Relaxed structures: MnB2MoO6

In MnB2MoO6, one Mo atom in 4 was replaced by Cr or Ta. All runs used one cell of 40 atoms, in which the atoms and the lattice relaxed.

MnB2MoO6 (R-3), spin-polarized, relaxed in PBEsol (VASP):
{"group": "R-3", "cell": {"a": 4.715, "c": 15.007}, "sites": [["B", "6c", 0, 0, 0.2476], ["Mn", "3a", 0, 0, 0], ["Mo", "3b", 0, 0, 0.5], ["O", "18f", 0.0133, 0.7133, 0.2476]]}

Cr substituting for Mo in MnB2MoO6 (R-3), 1 in 4, spin-polarized, relaxed in PBEsol (VASP):
{"group": "R-3", "cell": {"a": 9.395, "c": 14.841}, "sites": [["B", "6c", 0, 0, 0.2486], ["B", "18f", 0.0045, 0.5035, 0.2459], ["Cr", "3b", 0, 0, 0.5], ["Mn", "3a", 0, 0, 0], ["Mn", "9e", 0, 0.5, 0], ["Mo", "9d", 0, 0.5, 0.5], ["O", "18f", 0.0067, 0.1504, 0.7523], ["O", "18f", 0.0082, 0.651, 0.753], ["O", "18f", 0.0168, 0.1911, 0.0864], ["O", "18f", 0.0217, 0.8409, 0.5791]]}

Ta substituting for Mo in MnB2MoO6 (R-3), 1 in 4, spin-polarized, relaxed in PBEsol (VASP):
40
Lattice="4.739 -2.7358 -5.0114 -0.0006 -5.4715 5.0108 -4.7389 -2.7365 -5.011" pbc="T T T"
Mo 2.364 -4.101 -7.511
O 0.65 -6.691 -6.283
B -0.006 -5.469 -6.293
O -1.392 -5.426 -6.283
O 0.724 -4.291 -6.282
Mn 2.364 -6.837 -5.006
Mn -0.006 -2.733 -5.005
Mn 4.733 -2.733 -5.006
O -0.736 -9.375 -3.719
O 1.394 -8.259 -3.739
B 0.017 -8.232 -3.713
O -0.605 -6.973 -3.665
O -3.121 -5.287 -3.741
O 1.597 -5.236 -3.665
O -1.009 -4.199 -3.665
B -2.41 -4.109 -3.714
B 2.374 -4.068 -3.714
O 3.741 -4.148 -3.719
O -3.023 -2.885 -3.718
O 1.709 -2.863 -3.74
Ta -0.006 -5.469 -2.5
Mo 4.733 -5.469 -2.5
Mo 2.364 -1.365 -2.5
O -1.721 -8.075 -1.26
O 3.012 -8.053 -1.282
B -2.386 -6.871 -1.286
O -3.753 -6.79 -1.28
B 2.398 -6.829 -1.286
O 0.997 -6.74 -1.335
O -1.608 -5.702 -1.335
O 3.109 -5.651 -1.259
O 0.593 -3.965 -1.335
O -1.406 -2.68 -1.261
B -0.029 -2.707 -1.287
O 0.724 -1.564 -1.281
Mn 2.364 -4.101 0.006
O -0.736 -6.648 1.282
B -0.006 -5.469 1.293
O 1.38 -5.512 1.283
O -0.662 -4.247 1.283
